Relaxed structures: GaCCl

One point defect at a time was put into GaCCl: Cl-on-C antisite; Ga interstitial; H interstitial. The perfect cell has 24 atoms. Its lattice was held, and the atoms relaxed.

A neutral Cl-on-C antisite in GaCCl (P-3m1), 24-atom cell, relaxed in rev-vdW-DF2 (Quantum ESPRESSO):
{"group": "P3m1", "cell": {"a": 6.633, "c": 9.753}, "sites": [["C", "1a", 0, 0, 0.1177], ["C", "3d", 0.0008, 0.5004, 0.9276], ["C", "3d", 0.0079, 0.5039, 0.0678], ["Cl", "1a", 0, 0, 0.9364], ["Cl", "1b", "1/3", "2/3", 0.6257], ["Cl", "1c", "2/3", "1/3", 0.3456], ["Cl", "3d", 0.1707, 0.3413, 0.3493], ["Cl", "3d", 0.3286, 0.1643, 0.6573], ["Ga", "1b", "1/3", "2/3", 0.1664], ["Ga", "1c", "2/3", "1/3", 0.8475], ["Ga", "3d", 0.187, 0.3741, 0.8087], ["Ga", "3d", 0.3393, 0.1696, 0.1761]]}

A neutral Ga interstitial in GaCCl (P-3m1), 24-atom cell, relaxed in rev-vdW-DF2 (Quantum ESPRESSO):
{"group": "C2/m", "cell": {"a": 11.489, "b": 6.633, "c": 9.753, "beta": 90.0}, "sites": [["C", "4i", 0.2484, 0.5, 0.4249], ["C", "4i", 0.2488, 0.5, 0.5706], ["C", "8j", 0.0011, 0.252, 0.5729], ["Cl", "4i", 0.1307, 0.5, 0.8668], ["Cl", "4i", 0.153, 0, 0.8595], ["Cl", "8j", 0.1136, 0.2487, 0.1245], ["Ga", "2a", 0, 0, 0], ["Ga", "4i", 0.0836, 0, 0.6411], ["Ga", "4i", 0.0838, 0.5, 0.653], ["Ga", "8j", 0.1651, 0.2456, 0.3512]]}

A neutral H interstitial in GaCCl (P-3m1), 24-atom cell, relaxed in rev-vdW-DF2 (Quantum ESPRESSO):
25
Lattice="5.4703 3.3165 1.7531 -5.4703 3.3165 -1.7531 -2.9763 0 9.2873" pbc="T T T"
C -3.169 3.317 -0.138
Ga -5.219 3.317 0.116
C -0.288 1.71 0.595
C -0.288 4.923 0.595
Ga -2.447 1.68 0.993
Ga -2.447 4.953 0.993
C 2.469 3.317 1.516
Ga 0.336 3.317 1.856
Cl -2.012 3.317 2.888
Cl 0.702 1.682 3.775
Cl 0.702 4.951 3.775
Cl 3.482 3.317 4.638
Cl -6.509 3.317 4.688
Cl -3.741 1.7 5.551
Cl -3.741 4.933 5.551
Cl -0.817 3.317 6.265
Ga -2.872 3.317 7.185
C -5.718 3.317 7.838
H -4.593 3.317 7.816
Ga -0.679 1.614 8.383
Ga -0.679 5.019 8.383
C -2.82 1.677 8.614
C -2.82 4.956 8.614
Ga 2.029 3.317 9.215
C -0.085 3.317 9.515
